Crystal record: Zr2IrRh3 (R-3m)

Zr2IrRh3 was modelled from Zr2IrCo3 (R-3m) by replacing Co by Rh.

Method
The geometry is from r2SCAN (VASP, 450 eV cutoff) under symmetry constraints. Single-point runs followed with the hybrid HSE06 (VASP). Values from the machine-learned potential PET-OMat-S follow a separate relaxation.

Computing times, on virtual CPUs of a shared Intel Xeon server
Method | k-points | One run
r2SCAN (VASP) | 9×9×9 | not given
r2SCAN (GPAW) | 9×9×9 | 4.6 min on 8 CPUs
LAK (VASP) | 9×9×9 | not given
HSE06 (VASP) | 8×8×8 | not given
PET-OMat-S | n/a | under 1 s on 1 CPU
PBEsol+DMFT (w2dynamics) | 10×10×10 | not given
One run is the wall time to compute the 6-atom cell from scratch, at fixed geometry with those k-points, plus any analysis of its bands, orbitals and charges, which differs between methods. HSE06 (VASP) takes its exact exchange from every second k-point along each axis. DMFT's k-points and times are for primitive cells, which can have fewer atoms, and one run covers its bands and all the iterations of its loop.

A machine-learned potential finds that this structure, once disturbed, distorts and gains at least 41 meV per atom. HSE06 tends to make a metal's bands too wide and its moments too large, so a GGA is often nearer to measurement. The density of states is a broadened average over interpolated bands, and can be 20% or more from the value at the Fermi level itself.

Structure
The crystal is trigonal (R-3m). Its primitive cell in POSCAR format:
Zr2IrRh3
1.0
2.5846 1.4922 4.2783
-2.5846 1.4922 4.2783
0 -2.9844 4.2783
Rh Zr Ir
3 2 1
Direct
0 0 0.5
0.5 0 0
0 0.5 0
0.3748 0.3748 0.3748
0.6252 0.6252 0.6252
0 0 0

Properties
Formation energy (eV/atom): r2SCAN gives −0.687, PET-OMat-S gives −0.644
Volume per atom (Å³): r2SCAN gives 16.50, PET-OMat-S gives 16.74
Bulk modulus (GPa): PET-OMat-S gives 206
Density of states at E_F (states/eV per atom): r2SCAN gives 0.98, HSE06 gives 0.77

It has no band gap in r2SCAN, and the states at the Fermi level are mainly Rh d and Zr d. It has none in HSE06 either. Dynamical mean-field theory (PBEsol+DMFT in w2dynamics; U = 4.5 eV and J = 0.67 eV on Rh d) describes the paramagnet at 600 K. Such results depend on U and J. The paramagnet is a Fermi liquid. It has a mass enhancement of 1.1 and no large unscreened d moment.

Stability
At 0 K, PET-OMat-S finds it unstable, with imaginary vibration at the zone centre (down to 78i cm⁻¹).